NbMo2N3 (P6322)

NbMo2N3 was derived from MoN (P63/mmc) by replacing 33.3% of the Mo by Nb in an ordered pattern.

We optimised the atoms and lattice with plane-wave r2SCAN in our DFT code, keeping the symmetry. For comparison we relaxed it with the hybrid HSE06 (our DFT code) and PBEsol (our DFT code).

Computing times, on virtual CPUs of a shared Intel Xeon server
Method | k-points | One run
r2SCAN (our DFT code) | 7×7×5 | 81 s on 1 CPU
r2SCAN (VASP) | 7×7×5 | not given
PBEsol (our DFT code) | 7×7×5 | 57 s on 1 CPU
v2-sregTM (VASP) | 7×7×5 | not given
r2SCAN (our DFT code, second run) | 7×7×5 | 18 s on 1 CPU
HSE12 (our DFT code) | 7×7×5 | 3.7 min on 4 CPUs
HSE06 (our DFT code) | 7×7×5 | 3.2 min on 4 CPUs
RPA@r2SCAN (VASP) | n/a | not given
One run is the wall time to compute the 12-atom cell from scratch, at fixed geometry with those k-points, plus any analysis of its bands, orbitals and charges, which differs between methods. The RPA's time for a cell covers about twenty starts of its program, on the primitive cell and several k-meshes, which count as one run.

HSE06 tends to make a metal's bands too wide and its moments too large, so a GGA is often nearer to measurement. The density of states is a broadened average over interpolated bands, and can be 20% or more from the value at the Fermi level itself.

The crystal is hexagonal (P6322). Its primitive cell in extended XYZ format, in Å:
12
Lattice="0 4.9846 0 -4.3168 2.4923 0 0 0 5.7141" pbc="T T T"
N -4.312 4.156 1.429
N -1.443 4.156 1.429
N -2.878 6.641 1.429
N -2.878 3.328 4.286
N -4.312 5.813 4.286
N -1.443 5.813 4.286
Nb 0 0 0
Nb -1.439 2.492 2.857
Mo -1.439 2.492 0
Mo -2.878 4.985 0
Mo 0 0 2.857
Mo -2.878 4.985 2.857

Property | r2SCAN | HSE06 | PBEsol
Formation energy (eV/atom) | −0.715 | −0.616 | −0.804
Volume per atom (Å³) | 10.25 | 10.03 | 10.05
Bulk modulus (GPa) | n/a | n/a | 364
Density of states within 0.4 eV of E_F (states/eV per atom) | 0.44 | 0.37 | 0.44
Shear modulus (GPa) | n/a | n/a | 220
Debye temperature from elasticity (K) | n/a | n/a | 757

It has no band gap in r2SCAN, and the states at the Fermi level are mainly Mo d and Nb d. It has none in HSE12 or HSE06 either.

At 0 K, PBEsol finds no imaginary vibration at the zone centre, though the machine-learned potential PET-MAD-S 1.6 finds it unstable, with imaginary vibration in a supercell of 48 atoms (down to 229i cm⁻¹). The RPA's numerical error is about 5 meV per atom in a crystal with a clear gap and 15 in one without, or at times three times that, so it doesn't resolve smaller differences. In RPA@r2SCAN (VASP), at the r2SCAN geometry, this crystal's formation energy from the elements is −0.631 eV/atom, and its energy of mixing from MoN and NbN in the P63/mmc structure is −12.7 meV/atom.